Relaxed structures: TaNb3As2P2

One point defect at a time was put into TaNb3As2P2: P vacancy; As vacancy (site 1 of 2); As vacancy (site 2 of 2). The perfect cell has 32 atoms. Its lattice was held, and the atoms relaxed.

A neutral P vacancy in TaNb3As2P2 (C2), 32-atom cell, relaxed in r2SCAN:
31
Lattice="-2.4218 5.8043 4.8106 -2.4218 -5.8043 4.8106 9.5991 0 -0.0441" pbc="T T T"
As 7.187 -0.971 2.362
As 2.416 -0.917 2.366
Ta -0.01 0.051 2.407
Ta 4.816 0.058 2.399
Nb 1.171 -2.947 3.534
P -1.203 -3.859 3.615
P 3.54 -3.855 3.613
Nb 5.976 -2.962 3.574
P 5.958 1.942 3.558
P 1.213 1.951 3.56
Nb -1.218 2.843 3.6
Nb 3.584 2.847 3.63
Nb 4.779 -5.754 4.768
Nb -0.036 -5.728 4.791
As -0.015 -0.996 4.808
As 4.768 -0.969 4.788
Nb 2.37 0.059 4.789
Nb 7.169 0.057 4.754
As -2.412 4.836 4.816
As 2.356 4.882 4.814
P 5.975 -3.865 5.974
Nb -1.266 -2.958 5.996
Nb 3.606 -2.968 5.992
P -1.207 1.941 5.993
P 3.564 1.941 5.997
Nb 5.976 2.843 5.971
Nb 1.176 2.857 5.996
As -2.425 -0.962 7.208
As 2.357 -1 7.179
Ta -0.027 0.057 7.2
Ta 4.772 0.056 7.191

A neutral P vacancy in TaNb3As2P2 (C2), 32-atom cell, relaxed in PBEsol:
31
Lattice="-2.4116 5.7272 4.7865 -2.4116 -5.7272 4.7865 9.5484 0 -0.0489" pbc="T T T"
As 7.142 -0.952 2.344
As 2.396 -0.911 2.356
Ta -0.015 0.047 2.395
Ta 4.78 0.065 2.375
Nb 1.166 -2.916 3.529
P 1.199 1.929 3.549
P 5.93 1.926 3.541
P -1.2 -3.8 3.596
P 3.529 -3.799 3.587
Nb 5.944 -2.923 3.55
Nb -1.215 2.805 3.583
Nb 3.563 2.803 3.596
Nb 4.755 -5.681 4.74
Nb 7.127 0.052 4.728
Nb -0.031 -5.65 4.771
As -0.022 -0.981 4.782
As 4.737 -0.956 4.755
Nb 2.353 0.053 4.765
As -2.398 4.777 4.793
As 2.346 4.812 4.783
P 5.939 -3.804 5.937
Nb 5.941 2.806 5.937
Nb -1.254 -2.926 5.968
Nb 3.575 -2.935 5.957
P -1.209 1.921 5.965
P 3.543 1.921 5.957
Nb 1.166 2.815 5.963
As 2.346 -0.984 7.14
Ta 4.744 0.051 7.147
As -2.413 -0.95 7.175
Ta -0.028 0.051 7.16

A neutral As vacancy (site 1 of 2) in TaNb3As2P2 (C2), 32-atom cell, relaxed in r2SCAN:
{"group": "C2", "cell": {"a": 10.772, "b": 11.609, "c": 9.599, "beta": 116.98}, "sites": [["As", "2a", 0, 0.5818, 0], ["As", "4c", 0.0003, 0.0827, 0.7502], ["As", "4c", 0.2467, 0.5827, 0.8697], ["As", "4c", 0.2479, 0.583, 0.3764], ["Nb", "2a", 0, 0.9952, 0], ["Nb", "2b", 0, 0.9952, 0.5], ["Nb", "4c", 0.0001, 0.4953, 0.2519], ["Nb", "4c", 0.1246, 0.7543, 0.9367], ["Nb", "4c", 0.1253, 0.2549, 0.188], ["Nb", "4c", 0.126, 0.7552, 0.4383], ["Nb", "4c", 0.1261, 0.2536, 0.6879], ["P", "4c", 0.1232, 0.83, 0.6845], ["P", "4c", 0.1238, 0.3348, 0.439], ["P", "4c", 0.1243, 0.8333, 0.1892], ["P", "4c", 0.1247, 0.3337, 0.9371], ["Ta", "4c", 0.2489, 0.9947, 0.3745], ["Ta", "4c", 0.25, 0.4956, 0.1251]]}

A neutral As vacancy (site 1 of 2) in TaNb3As2P2 (C2), 32-atom cell, relaxed in PBEsol:
{"group": "C2", "cell": {"a": 10.719, "b": 11.454, "c": 9.549, "beta": 117.03}, "sites": [["As", "2a", 0, 0.5814, 0], ["As", "4c", 0.0007, 0.0824, 0.2505], ["As", "4c", 0.2474, 0.5829, 0.8711], ["As", "4c", 0.2485, 0.5828, 0.3762], ["Nb", "2a", 0, 0.9956, 0], ["Nb", "2b", 0, 0.9953, 0.5], ["Nb", "4c", 0.0001, 0.4962, 0.2531], ["Nb", "4c", 0.1245, 0.7547, 0.9373], ["Nb", "4c", 0.125, 0.2554, 0.1875], ["Nb", "4c", 0.1255, 0.7545, 0.4386], ["Nb", "4c", 0.1258, 0.2537, 0.6878], ["P", "4c", 0.1231, 0.8293, 0.6847], ["P", "4c", 0.1241, 0.3337, 0.4386], ["P", "4c", 0.1245, 0.8331, 0.1896], ["P", "4c", 0.1246, 0.3336, 0.9364], ["Ta", "4c", 0.2489, 0.4956, 0.6246], ["Ta", "4c", 0.2496, 0.9957, 0.8745]]}

A neutral As vacancy (site 2 of 2) in TaNb3As2P2 (C2), 32-atom cell, relaxed in r2SCAN:
{"group": "C2", "cell": {"a": 10.772, "b": 11.609, "c": 9.599, "beta": 116.98}, "sites": [["As", "2a", 0, 0.8322, 0], ["As", "4c", 0.0005, 0.3324, 0.2503], ["As", "4c", 0.2464, 0.8327, 0.8699], ["As", "4c", 0.248, 0.8329, 0.3766], ["Nb", "4c", 0.1241, 0.0046, 0.9357], ["Nb", "4c", 0.1253, 0.5046, 0.1872], ["Nb", "4c", 0.1254, 0.0051, 0.4367], ["Nb", "4c", 0.1259, 0.5035, 0.687], ["Nb", "4c", 0.2489, 0.7449, 0.6245], ["Nb", "4c", 0.2499, 0.2454, 0.8746], ["P", "4c", 0.1226, 0.0798, 0.6827], ["P", "4c", 0.1234, 0.5845, 0.4375], ["P", "4c", 0.1243, 0.084, 0.188], ["P", "4c", 0.1244, 0.5834, 0.936], ["Ta", "2a", 0, 0.2458, 0], ["Ta", "2b", 0, 0.2454, 0.5], ["Ta", "4c", 0.0001, 0.7451, 0.2501]]}

A neutral As vacancy (site 2 of 2) in TaNb3As2P2 (C2), 32-atom cell, relaxed in PBEsol:
{"group": "C2", "cell": {"a": 10.719, "b": 11.454, "c": 9.549, "beta": 117.03}, "sites": [["As", "2a", 0, 0.8317, 0], ["As", "4c", 0.0013, 0.3322, 0.2508], ["As", "4c", 0.2473, 0.8329, 0.8713], ["As", "4c", 0.2486, 0.8328, 0.3766], ["Nb", "4c", 0.1241, 0.005, 0.9364], ["Nb", "4c", 0.1249, 0.5052, 0.1867], ["Nb", "4c", 0.1249, 0.0045, 0.4372], ["Nb", "4c", 0.1256, 0.5036, 0.687], ["Nb", "4c", 0.2474, 0.7455, 0.624], ["Nb", "4c", 0.2495, 0.2456, 0.8742], ["P", "4c", 0.1229, 0.0792, 0.6836], ["P", "4c", 0.124, 0.5834, 0.4377], ["P", "4c", 0.1246, 0.5835, 0.9357], ["P", "4c", 0.1247, 0.0835, 0.1888], ["Ta", "2a", 0, 0.2461, 0], ["Ta", "2b", 0, 0.2456, 0.5], ["Ta", "4c", 0.0001, 0.7462, 0.252]]}
